Relaxed structures: CdSnO3

Films of CdSnO3 with (010) faces were cut to different thicknesses. Each has the bulk's composition, and bare surfaces. Indices refer to the conventional cell of the ordered crystal (P21/m). The in-plane lattice was held at the bulk's, and all atoms relaxed.

CdSnO3 (P21/m), relaxed in HSE06:
{"group": "P2_1/m", "cell": {"a": 5.821, "b": 3.255, "c": 8.327, "beta": 108.26}, "sites": [["Cd", "2e", 0.0554, 0.75, 0.338], ["O", "2e", 0.1797, 0.75, 0.6267], ["O", "2e", 0.3152, 0.25, 0.9203], ["O", "2e", 0.3525, 0.75, 0.2416], ["Sn", "2e", 0.4799, 0.75, 0.8265]]}

CdSnO3 (P21/m), relaxed in PBEsol:
{"group": "P2_1/m", "cell": {"a": 5.819, "b": 3.257, "c": 8.346, "beta": 108.42}, "sites": [["Cd", "2e", 0.0527, 0.75, 0.3372], ["O", "2e", 0.1801, 0.75, 0.6237], ["O", "2e", 0.3121, 0.25, 0.918], ["O", "2e", 0.3478, 0.75, 0.241], ["Sn", "2e", 0.482, 0.75, 0.826]]}

The (010) surface of CdSnO3 (P21/m), 6.5 Å film, relaxed in HSE06:
20
Lattice="8.3293 0.0092 0 -1.828 5.526 0 0 0 17.8849" pbc="T T F"
O 1.501 4.469 6.259
O 5.143 3.522 6.432
O 7.381 1.764 6.509
Cd 3.68 4.889 6.507
Sn 0.532 2.924 6.873
Sn 6.003 2.574 7.872
O 4.929 0.84 7.954
Cd 2.729 0.306 8.075
O 1.565 2.089 8.35
O -0.556 3.861 8.296
O 4.936 3.446 9.535
O 7.057 1.674 9.588
Cd 3.772 5.229 9.81
O 1.572 4.695 9.931
Sn 0.499 2.961 10.013
Sn 5.969 2.611 11.012
Cd 2.821 0.646 11.378
O -0.88 3.772 11.376
O 1.358 2.013 11.453
O 5 1.066 11.626

The (010) surface of CdSnO3 (P21/m), 6.5 Å film, relaxed in PBEsol:
20
Lattice="8.3459 -0.0005 0 -1.8382 5.521 0 0 0 17.8849" pbc="T T F"
O 1.536 4.459 6.276
O 5.195 3.494 6.358
O 7.418 1.711 6.514
Cd 3.714 4.81 6.616
Sn 0.564 2.893 6.887
Sn 6.025 2.558 7.849
O 4.921 0.827 7.946
Cd 2.734 0.281 8.062
O -0.546 3.868 8.295
O 1.599 2.071 8.396
O 4.909 3.449 9.489
O 7.054 1.652 9.59
Cd 3.773 5.24 9.823
O 1.587 4.693 9.939
Sn 0.483 2.962 10.036
Sn 5.943 2.628 10.998
Cd 2.794 0.711 11.269
O -0.911 3.809 11.371
O 1.313 2.026 11.527
O 4.971 1.061 11.609

The (010) surface of CdSnO3 (P21/m), 6.5 Å film, relaxed in r2SCAN:
20
Lattice="8.3411 -0.0225 0 -1.8517 5.5307 0 0 0 17.8849" pbc="T T F"
O 1.559 4.413 6.285
O 5.187 3.516 6.382
O 7.385 1.677 6.536
Cd 3.759 4.916 6.571
Sn 0.558 2.866 6.87
Sn 6.011 2.579 7.863
O 4.913 0.855 7.954
Cd 2.739 0.255 8.054
O -0.547 3.848 8.272
O 1.556 2.029 8.387
O 4.934 3.479 9.498
O 7.037 1.66 9.613
Cd 3.75 5.253 9.83
O 1.577 4.653 9.931
Sn 0.479 2.929 10.022
Sn 5.932 2.642 11.015
Cd 2.73 0.592 11.314
O -0.896 3.831 11.349
O 1.302 1.992 11.503
O 4.931 1.095 11.6

The (010) surface of CdSnO3 (P21/m), 8.1 Å film, relaxed in HSE06:
25
Lattice="8.3293 0.0092 0 -1.828 5.526 0 0 0 19.5132" pbc="T T F"
O 1.478 4.496 6.169
O 7.272 1.785 6.521
Cd 3.702 5.017 6.481
O 5.039 3.532 6.617
Sn 0.431 2.971 6.708
Cd 2.776 0.356 8.017
O 4.96 0.874 8.012
Sn 5.966 2.641 8.064
O 1.489 2.071 8.176
O -0.595 3.906 8.188
O 7.106 1.79 9.757
Sn 0.487 2.962 9.757
O 5.077 3.452 9.757
O 1.591 4.647 9.757
Cd 3.851 5.187 9.757
O 1.489 2.071 11.337
O -0.595 3.906 11.325
Sn 5.966 2.641 11.45
Cd 2.776 0.356 11.497
O 4.96 0.874 11.501
Sn 0.431 2.971 12.805
O 5.039 3.532 12.897
O 7.272 1.785 12.992
Cd 3.702 5.017 13.033
O 1.478 4.496 13.344

The (010) surface of CdSnO3 (P21/m), 8.1 Å film, relaxed in PBEsol:
25
Lattice="8.3459 -0.0005 0 -1.8382 5.521 0 0 0 19.5132" pbc="T T F"
O 1.476 4.52 6.173
O 7.28 1.751 6.546
O 5.109 3.529 6.544
Cd 3.667 4.91 6.596
Sn 0.426 2.972 6.7
Cd 2.755 0.343 8.028
O 4.931 0.877 8.014
Sn 5.975 2.64 8.056
O 1.518 2.081 8.172
O -0.593 3.932 8.196
O 7.103 1.764 9.757
Sn 0.495 2.956 9.757
O 5.069 3.464 9.757
O 1.616 4.648 9.757
Cd 3.853 5.203 9.757
O 1.518 2.081 11.341
O -0.593 3.932 11.318
Cd 2.755 0.343 11.485
O 4.931 0.877 11.499
Sn 5.975 2.64 11.457
Sn 0.426 2.972 12.814
Cd 3.667 4.91 12.917
O 7.28 1.751 12.967
O 5.109 3.529 12.969
O 1.476 4.52 13.341

The (010) surface of CdSnO3 (P21/m), 8.1 Å film, relaxed in r2SCAN:
25
Lattice="8.3411 -0.0225 0 -1.8517 5.5307 0 0 0 19.5132" pbc="T T F"
O 1.5 4.453 6.19
O 7.237 1.715 6.545
Cd 3.763 5.086 6.524
O 5.075 3.561 6.579
Sn 0.423 2.925 6.693
Cd 2.755 0.295 8.012
O 4.907 0.907 8.018
Sn 5.947 2.659 8.064
O 1.46 2.01 8.178
O -0.596 3.894 8.181
O 7.068 1.758 9.757
Sn 0.482 2.919 9.757
O 5.071 3.489 9.757
O 1.601 4.6 9.757
Cd 3.82 5.214 9.757
O 1.46 2.01 11.335
O -0.596 3.894 11.332
Sn 5.947 2.659 11.449
Cd 2.755 0.295 11.501
O 4.907 0.907 11.495
Sn 0.423 2.925 12.82
O 5.075 3.561 12.934
O 7.237 1.715 12.968
Cd 3.763 5.086 12.989
O 1.5 4.453 13.324

The (010) surface of CdSnO3 (P21/m), 9.8 Å film, relaxed in HSE06:
30
Lattice="8.3293 0.0092 0 -1.828 5.526 0 0 0 21.1415" pbc="T T F"
O 1.542 4.445 6.211
O 7.351 1.758 6.52
O 5.1 3.518 6.531
Cd 3.759 5.004 6.46
Sn 0.518 2.924 6.797
Cd 2.789 0.313 8.004
O 4.974 0.874 7.958
Sn 6.019 2.625 7.977
O -0.562 3.872 8.221
O 1.533 2.034 8.287
O 7.122 1.754 9.694
O 5.098 3.485 9.67
Cd 3.8 5.166 9.721
O 1.578 4.621 9.765
Sn 0.506 2.929 9.886
Sn 5.995 2.606 11.256
Cd 2.701 0.369 11.421
O 4.923 0.914 11.376
O -0.621 3.782 11.448
O 1.403 2.05 11.472
O 7.063 1.663 12.921
O 4.968 3.501 12.854
Cd 3.712 5.222 13.137
Sn 0.483 2.91 13.164
O 1.527 4.661 13.183
Sn 5.983 2.611 14.344
O 1.401 2.017 14.611
O -0.85 3.777 14.621
Cd 2.742 0.531 14.681
O 4.959 1.09 14.93

The (010) surface of CdSnO3 (P21/m), 9.8 Å film, relaxed in PBEsol:
30
Lattice="8.3459 -0.0005 0 -1.8382 5.521 0 0 0 21.1415" pbc="T T F"
O 1.612 4.404 6.241
O 5.207 3.478 6.429
O 7.405 1.675 6.545
Cd 3.825 4.91 6.59
Sn 0.572 2.865 6.805
Cd 2.808 0.25 8.008
O 4.974 0.855 7.954
Sn 6.061 2.599 7.951
O -0.52 3.854 8.223
O 1.583 1.981 8.325
O 5.114 3.505 9.62
O 7.125 1.714 9.702
Cd 3.819 5.177 9.749
O 1.623 4.586 9.784
Sn 0.525 2.891 9.902
Sn 5.983 2.629 11.239
Cd 2.689 0.343 11.393
O 4.885 0.934 11.357
O -0.617 3.807 11.44
O 1.394 2.015 11.521
O 4.924 3.539 12.816
O 7.028 1.666 12.919
Cd 3.7 5.27 13.134
Sn 0.447 2.921 13.191
O 1.534 4.665 13.187
Sn 5.936 2.655 14.336
Cd 2.683 0.611 14.551
O -0.897 3.846 14.597
O 1.301 2.043 14.713
O 4.896 1.117 14.901

The (010) surface of CdSnO3 (P21/m), 9.8 Å film, relaxed in r2SCAN:
30
Lattice="8.3411 -0.0225 0 -1.8517 5.5307 0 0 0 21.1415" pbc="T T F"
O 1.625 4.357 6.248
O 5.194 3.509 6.465
Cd 3.873 5.021 6.529
O 7.372 1.646 6.555
Sn 0.564 2.837 6.797
Cd 2.815 0.228 7.997
O 4.965 0.875 7.959
Sn 6.04 2.61 7.965
O -0.521 3.834 8.208
O 1.541 1.942 8.324
O 5.118 3.512 9.633
O 7.107 1.71 9.709
Cd 3.805 5.186 9.749
O 1.618 4.56 9.779
Sn 0.517 2.879 9.895
Sn 5.972 2.629 11.246
Cd 2.684 0.322 11.392
O 4.872 0.948 11.362
O -0.617 3.799 11.432
O 1.371 1.997 11.509
O 4.948 3.566 12.817
O 7.011 1.674 12.933
Cd 3.674 5.281 13.145
Sn 0.449 2.898 13.176
O 1.524 4.633 13.183
Sn 5.926 2.671 14.345
Cd 2.617 0.487 14.612
O -0.883 3.863 14.586
O 1.295 2 14.676
O 4.864 1.151 14.894

The (010) surface of CdSnO3 (P21/m), 11.4 Å film, relaxed in HSE06:
35
Lattice="8.3293 0.0092 0 -1.828 5.526 0 0 0 22.7698" pbc="T T F"
O 1.478 4.471 6.163
Cd 3.691 5.053 6.444
O 7.26 1.794 6.506
O 5.035 3.578 6.634
Sn 0.44 2.951 6.736
Cd 2.752 0.326 7.987
O 4.928 0.903 7.975
Sn 5.969 2.651 8.047
O 1.48 2.042 8.203
O -0.596 3.896 8.199
O 7.105 1.771 9.706
O 1.589 4.61 9.714
Cd 3.83 5.186 9.69
Sn 0.486 2.934 9.804
O 5.091 3.484 9.77
Cd 2.796 0.387 11.385
O 4.987 0.9 11.385
O 1.4 2.003 11.385
Sn 5.999 2.621 11.385
O -0.608 3.8 11.385
Sn 0.486 2.934 12.966
O 5.091 3.484 12.999
O 7.105 1.771 13.063
O 1.589 4.61 13.056
Cd 3.83 5.186 13.08
O 1.48 2.042 14.567
O -0.596 3.896 14.57
Sn 5.969 2.651 14.723
Cd 2.752 0.326 14.783
O 4.928 0.903 14.795
Sn 0.44 2.951 16.034
O 5.035 3.578 16.135
O 7.26 1.794 16.264
Cd 3.691 5.053 16.326
O 1.478 4.471 16.607

The (010) surface of CdSnO3 (P21/m), 11.4 Å film, relaxed in PBEsol:
35
Lattice="8.3459 -0.0005 0 -1.8382 5.521 0 0 0 22.7698" pbc="T T F"
O 1.488 4.485 6.175
O 7.278 1.746 6.533
O 5.115 3.556 6.533
Cd 3.68 4.946 6.576
Sn 0.443 2.941 6.727
Cd 2.734 0.308 8
O 4.899 0.904 7.981
Sn 5.979 2.647 8.03
O 1.51 2.045 8.207
O -0.592 3.915 8.203
O 7.093 1.751 9.713
O 5.085 3.511 9.749
O 1.611 4.607 9.724
Cd 3.826 5.21 9.713
Sn 0.486 2.926 9.802
Cd 2.773 0.37 11.385
O 4.949 0.925 11.385
O 1.389 1.976 11.385
Sn 5.99 2.647 11.385
O -0.609 3.831 11.385
Sn 0.486 2.926 12.968
O 5.085 3.511 13.021
O 1.611 4.607 13.046
O 7.093 1.751 13.057
Cd 3.826 5.21 13.057
O 1.51 2.045 14.563
O -0.592 3.915 14.567
Sn 5.979 2.647 14.74
Cd 2.734 0.308 14.77
O 4.899 0.904 14.789
Sn 0.443 2.941 16.043
O 7.278 1.746 16.236
O 5.115 3.556 16.237
Cd 3.68 4.946 16.193
O 1.488 4.485 16.595

The (010) surface of CdSnO3 (P21/m), 11.4 Å film, relaxed in r2SCAN:
35
Lattice="8.3411 -0.0225 0 -1.8517 5.5307 0 0 0 22.7698" pbc="T T F"
O 1.512 4.426 6.19
O 7.235 1.717 6.534
Cd 3.769 5.119 6.499
O 5.075 3.59 6.584
Sn 0.439 2.903 6.721
Cd 2.743 0.272 7.981
O 4.885 0.931 7.988
Sn 5.954 2.666 8.047
O 1.455 1.982 8.211
O -0.595 3.883 8.188
O 7.071 1.741 9.716
O 1.599 4.569 9.718
Cd 3.801 5.211 9.708
Sn 0.477 2.9 9.801
O 5.09 3.521 9.764
Cd 2.758 0.333 11.385
O 4.925 0.93 11.385
O 1.366 1.951 11.385
Sn 5.976 2.635 11.385
O -0.609 3.813 11.385
Sn 0.477 2.9 12.968
O 5.09 3.521 13.006
O 7.071 1.741 13.054
O 1.599 4.569 13.052
Cd 3.801 5.211 13.062
O 1.455 1.982 14.559
O -0.595 3.883 14.582
Sn 5.954 2.666 14.723
Cd 2.743 0.272 14.789
O 4.885 0.931 14.782
Sn 0.439 2.903 16.048
O 7.235 1.717 16.236
O 5.075 3.59 16.186
Cd 3.769 5.119 16.271
O 1.512 4.426 16.58
